Cd3Ag2Cu7 (P-4m2)

Cd3Ag2Cu7 was modelled from Au3Ag2Cu7 (P-4m2; itself made from AuCu3 by substitution) by replacing Au by Cd.

How was it computed?
The geometry is from PBEsol (Quantum ESPRESSO, 50 Ry cutoff) under symmetry constraints. Values from the machine-learned potential PET-OMat-S follow a separate relaxation.

Computing times, on virtual CPUs of a shared server
Method | k-points | One run
PBEsol (Quantum ESPRESSO) | 9×9×3 | 3.4 min on 8 CPUs
PET-OMat-S | n/a | under 1 s on 1 CPU
One run is the wall time to compute the 12-atom cell from scratch, at fixed geometry with those k-points, plus any analysis of its bands, orbitals and charges, which differs between methods.

A machine-learned potential finds that this structure, once disturbed, distorts and gains at least 7 meV per atom. The density of states is a broadened average over interpolated bands, and can be 20% or more from the value at the Fermi level itself. In a related crystal, the density of states within 0.4 eV of E_F still moved on a denser k-mesh.

Where are the atoms?
The crystal is tetragonal (P-4m2). Its primitive cell in extended XYZ format, in Å:
12
Lattice="3.8109 0 0 0 3.8109 0 0 0 11.7212" pbc="T T T"
Cu 0 1.905 9.72
Cu 1.905 1.905 0
Cu 1.905 0 5.866
Cu 0 1.905 5.855
Cu 1.905 1.905 7.654
Cu 1.905 0 2.001
Cu 1.905 1.905 4.067
Ag 1.905 0 9.71
Ag 0 1.905 2.011
Cd 0 0 0
Cd 0 0 7.72
Cd 0 0 4.001

What does the calculation predict?
Method | Formation energy (eV/atom) | Volume per atom (Å³) | Bulk modulus (GPa) | Density of states within 0.4 eV of E_F (states/eV per atom)
PBEsol | 0.070 | 14.19 | n/a | 0.31
PET-OMat-S | 0.072 | 15.06 | 101 | n/a

It has no band gap in PBEsol.

What is known of its stability?
At 0 K, PET-OMat-S finds it unstable, with imaginary vibration in a supercell of 48 atoms (down to 34i cm⁻¹). In PBEsol it is unstable against its elements.